Relaxed structures: SnCuO2

Sheets with different numbers of (001) layers were taken from layered SnCuO2, stacked as in the bulk. Indices refer to the conventional cell of the ordered crystal (P4mm). Each sheet stands free in vacuum, and its atoms and in-plane lattice relaxed.

SnCuO2 (P4mm), relaxed in r2SCAN+rVV10 (VASP) (doubtful: it relaxed to a cell whose proportions differ from the given one's by over 8%):
{"group": "P4mm", "cell": {"a": 3.793, "c": 4.354}, "sites": [["Cu", "1b", 0.5, 0.5, 0.8706], ["O", "2c", 0, 0.5, 0.9534], ["Sn", "1a", 0, 0, 0.2227]]}

SnCuO2 (P4mm), relaxed in vdW-DF-cx (SIESTA):
{"group": "P4mm", "cell": {"a": 3.886, "c": 3.79}, "sites": [["Cu", "1b", 0.5, 0.5, 0.8554], ["O", "2c", 0, 0.5, 0.9404], ["Sn", "1a", 0, 0, 0.2639]]}

A sheet of SnCuO2 (P4mm), 1 layer, relaxed in vdW-DF-cx (SIESTA):
4
Lattice="3.8132 0 0 0 3.8132 0 0 0 14.5221" pbc="T T F"
Sn 0 0 6.455
O 1.907 0 7.679
O 0 1.907 7.679
Cu 1.907 1.907 8.066

A sheet of SnCuO2 (P4mm), 2 layers, relaxed in vdW-DF-cx (SIESTA):
8
Lattice="3.8403 0 0 0 3.8403 0 0 0 18.5781" pbc="T T F"
Sn 0 0 6.469
O 1.92 0 7.685
O 0 1.92 7.685
Cu 1.92 1.92 8.068
Sn 0 0 10.523
O 1.92 0 11.733
O 0 1.92 11.733
Cu 1.92 1.92 12.087

A sheet of SnCuO2 (P4mm), 4 layers, relaxed in PBE+D3(BJ) (VASP):
16
Lattice="3.8442 0 0 0 3.8442 0 0 0 26.6901" pbc="T T F"
Sn 0 0 6.301
O 1.922 0 7.484
O 0 1.922 7.484
Cu 1.922 1.922 7.85
Sn 0 0 10.511
O 1.922 0 11.7
O 0 1.922 11.7
Cu 1.922 1.922 12.048
Sn 0 0 14.653
O 1.922 0 15.832
O 0 1.922 15.832
Cu 1.922 1.922 16.181
Sn 0 0 18.852
O 1.922 0 20.032
O 0 1.922 20.032
Cu 1.922 1.922 20.37

A sheet of SnCuO2 (P4mm), 4 layers, relaxed in vdW-DF-cx (SIESTA):
16
Lattice="3.8693 0 0 0 3.8693 0 0 0 26.6901" pbc="T T F"
Sn 0 0 6.727
O 1.935 0 7.93
O 0 1.935 7.93
Cu 1.935 1.935 8.291
Sn 0 0 10.694
O 1.935 0 11.932
O 0 1.935 11.932
Cu 1.935 1.935 12.267
Sn 0 0 14.515
O 1.935 0 15.749
O 0 1.935 15.749
Cu 1.935 1.935 16.081
Sn 0 0 18.298
O 1.935 0 19.478
O 0 1.935 19.478
Cu 1.935 1.935 19.811
